Tetragonal YCuZnIn2 from first principles

YCuZnIn2 was modelled from YCuZnAl2 (I4mm) by replacing Al by In.

Structure relaxed by r2SCAN in the program VASP. Relaxed separately: PBEsol (GPAW) and the machine-learned potential PET-OMat-S.

Computing times, on virtual CPUs of a shared Intel Xeon server
Method | k-points | One run
r2SCAN (VASP) | 9×9×9 | not given
r2SCAN (GPAW) | 9×9×9 | 4.3 min on 6 CPUs
PBEsol (GPAW) | 9×9×9 | 3.5 min on 2 CPUs
r2SCAN+rVV10 (VASP) | 9×9×9 | not given
OFR2 (VASP) | 9×9×9 | not given
HSE06 (VASP) | 8×8×8 | not given
PET-OMat-S | n/a | under 1 s on 1 CPU
One run is the wall time to compute the 5-atom cell from scratch, at fixed geometry with those k-points, plus any analysis of its bands, orbitals and charges, which differs between methods. HSE06 (VASP) takes its exact exchange from every second k-point along each axis.

The density of states is a broadened average over interpolated bands, and can be 20% or more from the value at the Fermi level itself.

{"space_group": "I4mm (No. 107)", "abc_angstrom": [4.268, 4.268, 11.29], "angles": [90, 90, 90], "sites": [["In", "4b", 0, 0.5, 0.2454], ["Cu", "2a", 0, 0, 0.6065], ["Zn", "2a", 0, 0, 0.4023], ["Y", "2a", 0, 0, 0.9995]]}

At 0 K, PET-OMat-S finds no imaginary vibration in a supercell of 40 atoms.

Property | Method and value
Formation energy (eV/atom) | r2SCAN gives −0.374, PBEsol gives −0.335, PET-OMat-S gives −0.295
Volume per atom (Å³) | r2SCAN gives 20.56, PBEsol gives 19.96, PET-OMat-S gives 21.09
Bulk modulus (GPa) | PET-OMat-S gives 71
Density of states at E_F (states/eV per atom) | r2SCAN gives 0.38, PBEsol gives 0.42

It has no band gap in r2SCAN. It has none in HSE06 either.